Relaxed structures: KHf2PbO6

In KHf2PbO6, every O atom was replaced by S or Se. Each began in the structure of KHf2PbO6, and the atoms and the lattice relaxed within its symmetry.

KHf2PbS6 (C2/c), relaxed in PBEsol (VASP):
{"group": "C2/c", "cell": {"a": 14.382, "b": 10.965, "c": 6.707, "beta": 111.14}, "sites": [["Hf", "8f", 0.234, 0.0788, 0.0189], ["K", "4e", 0, 0.1793, 0.25], ["Pb", "4e", 0, 0.42, 0.75], ["S", "8f", 0.1277, 0.0477, 0.6512], ["S", "8f", 0.1424, 0.2702, 0.0357], ["S", "8f", 0.1497, 0.4199, 0.5644]]}

KHf2PbSe6 (C2/c), unstable to distortion according to a learned potential, relaxed in PBEsol (VASP):
{"group": "C2/c", "cell": {"a": 15.749, "b": 12.387, "c": 6.197, "beta": 112.15}, "sites": [["Hf", "8f", 0.2491, 0.4061, 0.5416], ["K", "4e", 0, 0.1894, 0.75], ["Pb", "4e", 0, 0.399, 0.25], ["Se", "8f", 0.1276, 0.0148, 0.6065], ["Se", "8f", 0.1356, 0.43, 0.7551], ["Se", "8f", 0.1618, 0.2645, 0.2307]]}
